Relaxed structures: LiNbO3

In LiNbO3, every Nb atom was replaced by Ta or Os. Each began in the structure of LiNbO3, and the atoms and the lattice relaxed within its symmetry.

LiNbO3 (R3c), relaxed in PBE (CP2K):
{"group": "R3c", "cell": {"a": 5.205, "c": 14.039}, "sites": [["Li", "6a", 0, 0, 0.2811], ["Nb", "6a", 0, 0, 0.0013], ["O", "18b", 0.0468, 0.3428, 0.0632]]}

LiTaO3 (R3c), relaxed in PBE (CP2K):
{"group": "R3c", "cell": {"a": 5.182, "c": 13.812}, "sites": [["Li", "6a", 0, 0, 0.2226], ["O", "18b", 0.0088, 0.3856, 0.2674], ["Ta", "6a", 0, 0, 0.0034]]}

LiOsO3 (R3c), relaxed in PBEsol (VASP):
{"group": "R3c", "cell": {"a": 5.045, "c": 13.246}, "sites": [["Li", "6a", 0, 0, 0.2744], ["O", "18b", 0.0363, 0.3367, 0.0696], ["Os", "6a", 0, 0, 0.4887]]}

LiOsO3 (R3c), relaxed in PBE (CP2K):
{"group": "R3c", "cell": {"a": 5.091, "c": 13.295}, "sites": [["Li", "6a", 0, 0, 0.2696], ["O", "18b", 0.0411, 0.3363, 0.0708], ["Os", "6a", 0, 0, 0.4897]]}

LiOsO3 (R3c), held on the lattice of LiNbO3, relaxed in PBEsol (VASP):
{"group": "R3c", "cell": {"a": 5.133, "c": 13.814}, "sites": [["Li", "6a", 0, 0, 0.2716], ["O", "18b", 0.0494, 0.3361, 0.0704], ["Os", "6a", 0, 0, 0.4891]]}

LiOsO3 (R3c), held on the lattice of LiNbO3, relaxed in PBE (CP2K):
{"group": "R3c", "cell": {"a": 5.206, "c": 14.045}, "sites": [["Li", "6a", 0, 0, 0.2667], ["O", "18b", 0.0574, 0.3357, 0.0717], ["Os", "6a", 0, 0, 0.4902]]}
